Relaxed structures: Cs2KRbAu4Se4

A uniaxial stress strained Cs2KRbAu4Se4 along [100]. Positive strain is tensile. Indices refer to the conventional cell of the ordered crystal (Imm2). The atoms and the rest of the lattice relaxed, so that the only stress is the imposed one.

Cs2KRbAu4Se4 (Imm2), relaxed in r2SCAN:
{"group": "Imm2", "cell": {"a": 6.995, "b": 13.75, "c": 8.616}, "sites": [["Au", "4d", 0, 0.1277, 0.6213], ["Au", "4d", 0, 0.3767, 0.627], ["Cs", "4d", 0, 0.2503, 0.0003], ["K", "2b", 0, 0.5, 0.2823], ["Rb", "2a", 0, 0, 0.2672], ["Se", "2a", 0, 0, 0.8167], ["Se", "2b", 0, 0.5, 0.83], ["Se", "4d", 0, 0.2543, 0.4226]]}

Cs2KRbAu4Se4 (Imm2), -2% uniaxial strain along [100], relaxed in r2SCAN:
{"group": "Imm2", "cell": {"a": 6.854, "b": 13.747, "c": 8.631}, "sites": [["Au", "4d", 0, 0.1279, 0.3792], ["Au", "4d", 0, 0.3769, 0.3727], ["Cs", "4d", 0, 0.2505, 0.9974], ["K", "2b", 0, 0.5, 0.719], ["Rb", "2a", 0, 0, 0.7348], ["Se", "2a", 0, 0, 0.1844], ["Se", "2b", 0, 0.5, 0.1695], ["Se", "4d", 0, 0.2547, 0.5776]]}

Cs2KRbAu4Se4 (Imm2), -2% uniaxial strain along [100], relaxed in PBEsol:
{"group": "Imm2", "cell": {"a": 6.761, "b": 13.44, "c": 8.601}, "sites": [["Au", "4d", 0, 0.1285, 0.6219], ["Au", "4d", 0, 0.376, 0.6269], ["Cs", "4d", 0, 0.2506, 0.0018], ["K", "2b", 0, 0.5, 0.2823], ["Rb", "2a", 0, 0, 0.2676], ["Se", "2a", 0, 0, 0.8186], ["Se", "2b", 0, 0.5, 0.8314], ["Se", "4d", 0, 0.2542, 0.4186]]}

Cs2KRbAu4Se4 (Imm2), -1% uniaxial strain along [100], relaxed in r2SCAN:
{"group": "Imm2", "cell": {"a": 6.924, "b": 13.751, "c": 8.623}, "sites": [["Au", "4d", 0, 0.1278, 0.3789], ["Au", "4d", 0, 0.3768, 0.3728], ["Cs", "4d", 0, 0.2504, 0.9987], ["K", "2b", 0, 0.5, 0.7184], ["Rb", "2a", 0, 0, 0.7337], ["Se", "2a", 0, 0, 0.1839], ["Se", "2b", 0, 0.5, 0.1697], ["Se", "4d", 0, 0.2545, 0.5775]]}

Cs2KRbAu4Se4 (Imm2), -1% uniaxial strain along [100], relaxed in PBEsol:
{"group": "Imm2", "cell": {"a": 6.83, "b": 13.447, "c": 8.594}, "sites": [["Au", "4d", 0, 0.1284, 0.3778], ["Au", "4d", 0, 0.3759, 0.3732], ["Cs", "4d", 0, 0.2506, 0.9995], ["K", "2b", 0, 0.5, 0.717], ["Rb", "2a", 0, 0, 0.7313], ["Se", "2a", 0, 0, 0.1809], ["Se", "2b", 0, 0.5, 0.169], ["Se", "4d", 0, 0.2539, 0.5811]]}

Cs2KRbAu4Se4 (Imm2), +1% uniaxial strain along [100], relaxed in r2SCAN:
{"group": "Imm2", "cell": {"a": 7.064, "b": 13.754, "c": 8.608}, "sites": [["Au", "4d", 0, 0.1277, 0.3786], ["Au", "4d", 0, 0.3767, 0.373], ["Cs", "4d", 0, 0.2501, 0.0008], ["K", "2b", 0, 0.5, 0.7173], ["Rb", "2a", 0, 0, 0.7317], ["Se", "2a", 0, 0, 0.1831], ["Se", "2b", 0, 0.5, 0.1699], ["Se", "4d", 0, 0.2542, 0.5774]]}

Cs2KRbAu4Se4 (Imm2), +1% uniaxial strain along [100], relaxed in PBEsol:
{"group": "Imm2", "cell": {"a": 6.968, "b": 13.454, "c": 8.579}, "sites": [["Au", "4d", 0, 0.1283, 0.6226], ["Au", "4d", 0, 0.3758, 0.6267], ["Cs", "4d", 0, 0.2505, 0.9982], ["K", "2b", 0, 0.5, 0.2842], ["Rb", "2a", 0, 0, 0.27], ["Se", "2a", 0, 0, 0.82], ["Se", "2b", 0, 0.5, 0.8309], ["Se", "4d", 0, 0.2536, 0.4191]]}

Cs2KRbAu4Se4 (Imm2), +2% uniaxial strain along [100], relaxed in r2SCAN:
{"group": "Imm2", "cell": {"a": 7.134, "b": 13.748, "c": 8.602}, "sites": [["Au", "4d", 0, 0.1277, 0.3785], ["Au", "4d", 0, 0.3767, 0.373], ["Cs", "4d", 0, 0.25, 0.0016], ["K", "2b", 0, 0.5, 0.7169], ["Rb", "2a", 0, 0, 0.7313], ["Se", "2a", 0, 0, 0.1828], ["Se", "2b", 0, 0.5, 0.1697], ["Se", "4d", 0, 0.2542, 0.5774]]}

Cs2KRbAu4Se4 (Imm2), +2% uniaxial strain along [100], relaxed in PBEsol:
{"group": "Imm2", "cell": {"a": 7.037, "b": 13.454, "c": 8.573}, "sites": [["Au", "4d", 0, 0.1282, 0.3773], ["Au", "4d", 0, 0.3758, 0.3733], ["Cs", "4d", 0, 0.2504, 0.0028], ["K", "2b", 0, 0.5, 0.7153], ["Rb", "2a", 0, 0, 0.7292], ["Se", "2a", 0, 0, 0.1797], ["Se", "2b", 0, 0.5, 0.1691], ["Se", "4d", 0, 0.2535, 0.5808]]}

Cs2KRbAu4Se4 (Imm2), +2% uniaxial strain along [100], other dimensions held, relaxed in r2SCAN:
{"group": "Imm2", "cell": {"a": 7.134, "b": 13.746, "c": 8.618}, "sites": [["Au", "4d", 0, 0.1277, 0.6215], ["Au", "4d", 0, 0.3766, 0.6269], ["Cs", "4d", 0, 0.2501, 0.9983], ["K", "2b", 0, 0.5, 0.2839], ["Rb", "2a", 0, 0, 0.2692], ["Se", "2a", 0, 0, 0.8169], ["Se", "2b", 0, 0.5, 0.8296], ["Se", "4d", 0, 0.2541, 0.4227]]}

Cs2KRbAu4Se4 (Imm2), +2% uniaxial strain along [100], other dimensions held, relaxed in PBEsol:
{"group": "Imm2", "cell": {"a": 7.037, "b": 13.455, "c": 8.587}, "sites": [["Au", "4d", 0, 0.1285, 0.3775], ["Au", "4d", 0, 0.3759, 0.3732], ["Cs", "4d", 0, 0.2502, 0.0029], ["K", "2b", 0, 0.5, 0.7151], ["Rb", "2a", 0, 0, 0.7281], ["Se", "2a", 0, 0, 0.1807], ["Se", "2b", 0, 0.5, 0.169], ["Se", "4d", 0, 0.2539, 0.5807]]}
